Relaxed structures: Tl2CuAsO4

One point defect at a time was put into Tl2CuAsO4: Tl vacancy (3-fold site); Tl vacancy (4-fold site). The perfect cell has 32 atoms. Its lattice was held, and the atoms relaxed.

Tl2CuAsO4 (P21), relaxed in PBEsol:
{"group": "P2_1", "cell": {"a": 6.195, "b": 5.239, "c": 8.539, "beta": 96.85}, "sites": [["As", "2a", 0.2175, 0.5123, 0.7604], ["Cu", "2a", 0.4053, 0.8794, 0.9959], ["O", "2a", 0.0308, 0.3963, 0.8722], ["O", "2a", 0.1392, 0.4811, 0.5648], ["O", "2a", 0.2459, 0.8384, 0.801], ["O", "2a", 0.4717, 0.3785, 0.7994], ["Tl", "2a", 0.1749, 0.462, 0.1651], ["Tl", "2a", 0.2779, 0.0038, 0.4941]]}

A neutral Tl vacancy (3-fold site) in Tl2CuAsO4 (P21), 32-atom cell, spin-polarized, relaxed in PBEsol:
31
Lattice="-6.1923 5.2387 -0.1673 -6.1923 -5.2387 -0.1673 4.9459 0 8.6152" pbc="T T T"
Cu -8.869 1.971 -0.151
Cu -3.647 -0.769 -0.061
Cu -2.605 1.925 -0.027
O -0.332 -0.52 1.095
O -6.401 -0.299 1.06
Tl -5.404 2.437 1.281
O -9.234 -0.703 1.446
O -8.114 1.829 1.509
O -1.91 1.75 1.644
O -3.121 -0.733 1.656
As -7.802 0.15 1.887
As -1.629 0.079 2.003
O -7.636 0.024 3.564
O -1.384 -0.027 3.672
Tl -5.063 -0.18 3.857
Tl 1.147 0.055 4.11
Tl -2.368 2.589 4.2
Tl -2.309 -2.596 4.355
O -5.774 2.714 4.48
O -6.018 -2.634 4.617
As 0.39 -2.543 6.336
As 0.367 2.685 6.457
O -4.315 -3.29 6.675
O -5.658 -0.867 6.713
O -4.388 1.889 6.73
O -1.085 -3.122 6.913
O 0.546 -0.884 6.89
Tl -2.058 5.045 7.015
Tl -2.021 -0.298 7.185
O -0.938 2.061 7.336
Cu -4.824 -0.688 8.338

A neutral Tl vacancy (4-fold site) in Tl2CuAsO4 (P21), 32-atom cell, spin-polarized, relaxed in PBEsol:
31
Lattice="-6.1923 5.2387 -0.1673 -6.1923 -5.2387 -0.1673 4.9459 0 8.6152" pbc="T T T"
Cu -8.781 1.99 -0.173
Cu -2.545 1.977 -0.042
O -6.554 -0.497 0.972
O -0.255 -0.522 1.066
Tl -5.366 -2.668 1.382
O -9.36 -0.664 1.358
Tl -5.365 2.352 1.388
O -3.07 -0.663 1.536
O -8.028 1.765 1.489
O -1.754 1.769 1.602
As -7.878 0.059 1.884
As -1.567 0.06 1.962
O -7.808 -0.112 3.541
O -1.384 -0.098 3.625
Tl 1.14 -0.019 4.194
Tl -2.409 2.581 4.243
Tl -2.366 -2.603 4.26
O -6.036 2.65 4.591
O -6.116 -2.885 4.652
As 0.39 -2.535 6.415
As 0.357 2.658 6.444
O -5.674 -0.878 6.61
O -4.294 -3.261 6.677
O -4.28 2.019 6.692
O 0.546 -0.826 6.814
Tl -1.962 5.089 6.938
Tl -2.049 -0.157 7.029
O -0.894 -3.13 7.353
O -0.894 2.073 7.439
Cu -4.874 -0.676 8.242
Cu 1.387 -0.638 8.424
